Relaxed structures: VGaO3

Films of VGaO3 with (010) faces were cut to different thicknesses. Each has the bulk's composition, and bare surfaces. Indices refer to the conventional cell of the ordered crystal (Cmcm). The in-plane lattice was held at the bulk's, and all atoms relaxed.

The (010) surface of VGaO3 (Cmcm), 6.0 Å film, spin-polarized, not the ground state, relaxed in HSE06:
10
Lattice="5.3508 0 0 0 3.1098 0 0 0 17.5613" pbc="T T F"
O 0.127 1.555 6.663
O 2.549 1.555 6.663
V 1.338 0 6.89
Ga 4.013 1.555 7.703
O 1.338 0 8.811
O 4.013 0 8.75
Ga 1.338 1.555 9.858
V 4.013 0 10.672
O 2.802 1.555 10.898
O 5.224 1.555 10.898

The (010) surface of VGaO3 (Cmcm), 6.0 Å film, spin-polarized, not the ground state, relaxed in PBEsol:
10
Lattice="5.3215 0 0 0 3.1059 0 0 0 17.5613" pbc="T T F"
O 0.141 1.553 6.642
O 2.519 1.553 6.642
V 1.33 0 6.879
Ga 3.991 1.553 7.706
O 1.33 0 8.799
O 3.991 0 8.762
Ga 1.33 1.553 9.855
V 3.991 0 10.682
O 2.802 1.553 10.92
O 5.18 1.553 10.92

The (010) surface of VGaO3 (Cmcm), 6.0 Å film, spin-polarized, not the ground state, relaxed in r2SCAN:
10
Lattice="5.3587 0 0 0 3.1146 0 0 0 17.5613" pbc="T T F"
O 0.124 1.557 6.662
O 2.555 1.557 6.662
V 1.34 0 6.886
Ga 4.019 1.557 7.706
O 1.34 0 8.803
O 4.019 0 8.758
Ga 1.34 1.557 9.855
V 4.019 0 10.676
O 2.803 1.557 10.899
O 5.235 1.557 10.899

The (010) surface of VGaO3 (Cmcm), 18.1 Å film, spin-polarized, not the ground state, relaxed in HSE06:
30
Lattice="5.3508 0 0 0 3.1098 0 0 0 29.6437" pbc="T T F"
O 0.091 1.555 6.645
O 2.584 1.555 6.645
V 1.338 0 6.711
Ga 4.013 1.555 7.804
O 1.338 0 8.635
O 4.013 0 8.866
Ga 1.338 1.555 9.582
O 2.677 1.555 10.829
O 5.349 1.555 10.829
V 4.013 0 11.001
V 1.338 1.555 12.562
O 2.689 0 12.768
O 5.337 0 12.768
Ga 4.013 0 14.051
O 1.338 1.555 14.593
O 4.013 1.555 15.05
Ga 1.338 0 15.592
O 0.013 0 16.876
O 2.662 0 16.876
V 4.013 1.555 17.082
V 1.338 0 18.643
O 0.001 1.555 18.815
O 2.674 1.555 18.815
Ga 4.013 1.555 20.062
O 1.338 0 20.778
O 4.013 0 21.008
Ga 1.338 1.555 21.84
V 4.013 0 22.933
O 2.767 1.555 22.999
O 5.259 1.555 22.999

The (010) surface of VGaO3 (Cmcm), 18.1 Å film, spin-polarized, not the ground state, relaxed in PBEsol:
30
Lattice="5.3215 0 0 0 3.1059 0 0 0 29.6437" pbc="T T F"
V 1.33 0 6.721
O 0.101 1.553 6.673
O 2.559 1.553 6.673
Ga 3.991 1.553 7.84
O 1.33 0 8.63
O 3.991 0 8.932
Ga 1.33 1.553 9.589
O 2.666 1.553 10.857
O 5.316 1.553 10.857
V 3.991 0 11.001
V 1.33 1.553 12.559
O 2.667 0 12.762
O 5.315 0 12.762
Ga 3.991 0 14.062
O 1.33 1.553 14.564
O 3.991 1.553 15.08
Ga 1.33 0 15.581
O 0.006 0 16.882
O 2.654 0 16.882
V 3.991 1.553 17.085
V 1.33 0 18.643
O 0.005 1.553 18.787
O 2.655 1.553 18.787
Ga 3.991 1.553 20.055
O 1.33 0 20.711
O 3.991 0 21.014
Ga 1.33 1.553 21.804
V 3.991 0 22.923
O 2.762 1.553 22.971
O 5.22 1.553 22.971

The (010) surface of VGaO3 (Cmcm), 18.1 Å film, spin-polarized, not the ground state, relaxed in r2SCAN:
30
Lattice="5.3587 0 0 0 3.1146 0 0 0 29.6437" pbc="T T F"
O 0.084 1.557 6.649
O 2.595 1.557 6.649
V 1.34 0 6.697
Ga 4.019 1.557 7.831
O 1.34 0 8.635
O 4.019 0 8.883
Ga 1.34 1.557 9.579
O 0.001 1.557 10.833
O 2.679 1.557 10.833
V 4.019 0 11.017
V 1.34 1.557 12.554
O 2.695 0 12.77
O 5.343 0 12.77
Ga 4.019 0 14.059
O 1.34 1.557 14.586
O 4.019 1.557 15.057
Ga 1.34 0 15.585
O 0.016 0 16.873
O 2.663 0 16.873
V 4.019 1.557 17.09
V 1.34 0 18.627
O 2.68 1.557 18.811
O 5.358 1.557 18.811
Ga 4.019 1.557 20.064
O 1.34 0 20.761
O 4.019 0 21.009
Ga 1.34 1.557 21.812
V 4.019 0 22.947
O 2.763 1.557 22.995
O 5.275 1.557 22.995
